Relaxed structures: Ni3N

Biaxial strain was applied to Ni3N in the (0001) plane. Positive strain is tensile. The atoms and the rest of the lattice relaxed, so that the only stress is the imposed one.

Ni3N (P6322), relaxed in PBE+rVV10L (VASP):
{"group": "P6_322", "cell": {"a": 4.601, "c": 4.285}, "sites": [["N", "2c", "1/3", "2/3", 0.25], ["Ni", "6g", 0, 0.3289, 0]]}

Ni3N (P6322), -2% biaxial strain in the (0001) plane, relaxed in PBE (Quantum ESPRESSO):
{"group": "P6_322", "cell": {"a": 4.516, "c": 4.406}, "sites": [["N", "2c", "1/3", "2/3", 0.25], ["Ni", "6g", 0, 0.3293, 0]]}

Ni3N (P6322), -2% biaxial strain in the (0001) plane, relaxed in PBE+rVV10L (VASP):
{"group": "P6_322", "cell": {"a": 4.509, "c": 4.388}, "sites": [["N", "2c", "1/3", "2/3", 0.25], ["Ni", "6g", 0, 0.328, 0]]}

Ni3N (P6322), -1% biaxial strain in the (0001) plane, relaxed in PBE (Quantum ESPRESSO):
{"group": "P6_322", "cell": {"a": 4.562, "c": 4.355}, "sites": [["N", "2c", "1/3", "2/3", 0.25], ["Ni", "6g", 0, 0.3298, 0]]}

Ni3N (P6322), -1% biaxial strain in the (0001) plane, relaxed in PBE+rVV10L (VASP):
{"group": "P6_322", "cell": {"a": 4.555, "c": 4.335}, "sites": [["N", "2c", "1/3", "2/3", 0.25], ["Ni", "6g", 0, 0.3284, 0]]}

Ni3N (P6322), +1% biaxial strain in the (0001) plane, relaxed in PBE (Quantum ESPRESSO):
{"group": "P6_322", "cell": {"a": 4.655, "c": 4.257}, "sites": [["N", "2c", "1/3", "2/3", 0.25], ["Ni", "6g", 0, 0.331, 0]]}

Ni3N (P6322), +1% biaxial strain in the (0001) plane, relaxed in PBE+rVV10L (VASP):
{"group": "P6_322", "cell": {"a": 4.647, "c": 4.236}, "sites": [["N", "2c", "1/3", "2/3", 0.25], ["Ni", "6g", 0, 0.3295, 0]]}

Ni3N (P6322), +2% biaxial strain in the (0001) plane, relaxed in PBE (Quantum ESPRESSO):
{"group": "P6_322", "cell": {"a": 4.701, "c": 4.21}, "sites": [["N", "2c", "1/3", "2/3", 0.25], ["Ni", "6g", 0, 0.3318, 0]]}

Ni3N (P6322), +2% biaxial strain in the (0001) plane, relaxed in PBE+rVV10L (VASP):
{"group": "P6_322", "cell": {"a": 4.693, "c": 4.189}, "sites": [["N", "2c", "1/3", "2/3", 0.25], ["Ni", "6g", 0, 0.3302, 0]]}

Ni3N (P6322), +2% biaxial strain in the (0001) plane, relaxed in r2SCAN (VASP):
{"group": "P6_322", "cell": {"a": 4.671, "c": 4.15}, "sites": [["N", "2c", "1/3", "2/3", 0.25], ["Ni", "6g", 0, 0.3297, 0]]}

Ni3N (P6322), +2% biaxial strain in the (0001) plane, other dimensions held, relaxed in PBE (Quantum ESPRESSO):
{"group": "P6_322", "cell": {"a": 4.701, "c": 4.305}, "sites": [["N", "2c", "1/3", "2/3", 0.25], ["Ni", "6g", 0, 0.3343, 0]]}

Ni3N (P6322), +2% biaxial strain in the (0001) plane, other dimensions held, relaxed in PBE+rVV10L (VASP):
{"group": "P6_322", "cell": {"a": 4.693, "c": 4.285}, "sites": [["N", "2c", "1/3", "2/3", 0.25], ["Ni", "6g", 0, 0.3326, 0]]}
